Relaxed structures: Zn2Mn3O8

In Zn2Mn3O8, one Zn atom in 4 (4-fold site) was replaced by Al or Ag. All runs used one cell of 26 atoms, in which the atoms and the lattice relaxed.

Zn2Mn3O8 (P63mc), spin-polarized, relaxed in PBE (VASP):
{"group": "P6_3mc", "cell": {"a": 5.801, "c": 9.404}, "sites": [["Mn", "6c", 0.1635, 0.3269, 0.2451], ["O", "2a", 0, 0, 0.3495], ["O", "2b", "1/3", "2/3", 0.1381], ["O", "6c", 0.0368, 0.5184, 0.3623], ["O", "6c", 0.1575, 0.315, 0.6436], ["Zn", "2b", "1/3", "2/3", 0.532], ["Zn", "2b", "1/3", "2/3", 0.9206]]}

Al substituting for Zn (4-fold site) in Zn2Mn3O8 (P63mc), 1 in 4, spin-polarized, relaxed in PBE (VASP):
{"group": "P3m1", "cell": {"a": 5.759, "c": 9.342}, "sites": [["Al", "1b", "1/3", "2/3", 0.9251], ["Mn", "3d", 0.1626, 0.3253, 0.2422], ["Mn", "3d", 0.3231, 0.1616, 0.7477], ["O", "1a", 0, 0, 0.3482], ["O", "1a", 0, 0, 0.854], ["O", "1b", "1/3", "2/3", 0.1234], ["O", "1c", "2/3", "1/3", 0.6432], ["O", "3d", 0.0357, 0.5178, 0.3595], ["O", "3d", 0.1576, 0.3153, 0.6439], ["O", "3d", 0.3128, 0.1564, 0.1384], ["O", "3d", 0.5069, 0.0138, 0.8703], ["Zn", "1b", "1/3", "2/3", 0.5276], ["Zn", "1c", "2/3", "1/3", 0.0349], ["Zn", "1c", "2/3", "1/3", 0.4245]]}

Ag substituting for Zn (4-fold site) in Zn2Mn3O8 (P63mc), 1 in 4, spin-polarized, relaxed in PBE (VASP):
{"group": "P3m1", "cell": {"a": 5.812, "c": 9.677}, "sites": [["Ag", "1b", "1/3", "2/3", 0.9338], ["Mn", "3d", 0.1638, 0.3275, 0.2516], ["Mn", "3d", 0.3286, 0.1643, 0.7374], ["O", "1a", 0, 0, 0.3513], ["O", "1a", 0, 0, 0.8392], ["O", "1b", "1/3", "2/3", 0.1565], ["O", "1c", "2/3", "1/3", 0.6311], ["O", "3d", 0.0366, 0.5183, 0.3663], ["O", "3d", 0.1577, 0.3153, 0.6398], ["O", "3d", 0.3175, 0.1587, 0.1504], ["O", "3d", 0.5265, 0.0531, 0.8504], ["Zn", "1b", "1/3", "2/3", 0.5318], ["Zn", "1c", "2/3", "1/3", 0.0352], ["Zn", "1c", "2/3", "1/3", 0.4205]]}
